Crystal record: RbSrLaMoO6 (F-43m)

RbSrLaMoO6 was built from KSrLaWO6 (F-43m) by replacing K by Rb, then replacing W by Mo.

PBE: plane-wave DFT (Quantum ESPRESSO), gave the structure
HSE06@PBE: hybrid DFT (GPAW), at the PBE geometry
MACE-MPA-0: machine-learned potential, relaxed for itself

Computing times, on virtual CPUs of a shared server
Method | k-points | One run
PBE (Quantum ESPRESSO) | 5×5×5 | 3.8 min on 2 CPUs
SCAN (VASP) | 5×5×5 | not given
HSE06@PBE (GPAW) | 3×3×3 | not given
MACE-MPA-0 | n/a | under 1 s on 1 CPU
One run is the wall time to compute the 10-atom cell from scratch, at fixed geometry with those k-points, plus any analysis of its bands, orbitals and charges, which differs between methods.

A machine-learned potential finds that this structure, once disturbed, distorts and gains at least 36 meV per atom.

Property | Method and value
Band gap (eV) | PBE gives 1.92, HSE06@PBE gives 3.65
Formation energy (eV/atom) | PBE gives −2.461
Volume per atom (Å³) | PBE gives 16.01, MACE-MPA-0 gives 16.01
Harmonic-mean electron mass (m_e) | PBE gives 0.741

In PBE the gap is nearly direct; the valence edge is mainly O p; the conduction edge is mainly Mo d.

At 0 K, MACE-MPA-0 finds it unstable, with imaginary vibration at the zone centre (down to 163i cm⁻¹).

The crystal is cubic (F-43m). Its primitive cell in JSON:
{"lattice_angstrom": [[0.0, 4.3094, 4.3094], [4.3094, 0.0, 4.3094], [4.3094, 4.3094, 0.0]], "species": ["O", "O", "O", "O", "O", "O", "Rb", "Sr", "La", "Mo"], "fractional": [[0.7242, 0.2758, 0.2758], [0.2758, 0.7242, 0.7242], [0.2758, 0.7242, 0.2758], [0.7242, 0.2758, 0.7242], [0.2758, 0.2758, 0.7242], [0.7242, 0.7242, 0.2758], [0.25, 0.25, 0.25], [0.75, 0.75, 0.75], [0.0, 0.0, 0.0], [0.5, 0.5, 0.5]]}

La has 6 O at 2.38 Å; Mo has 6 O at 1.93 Å.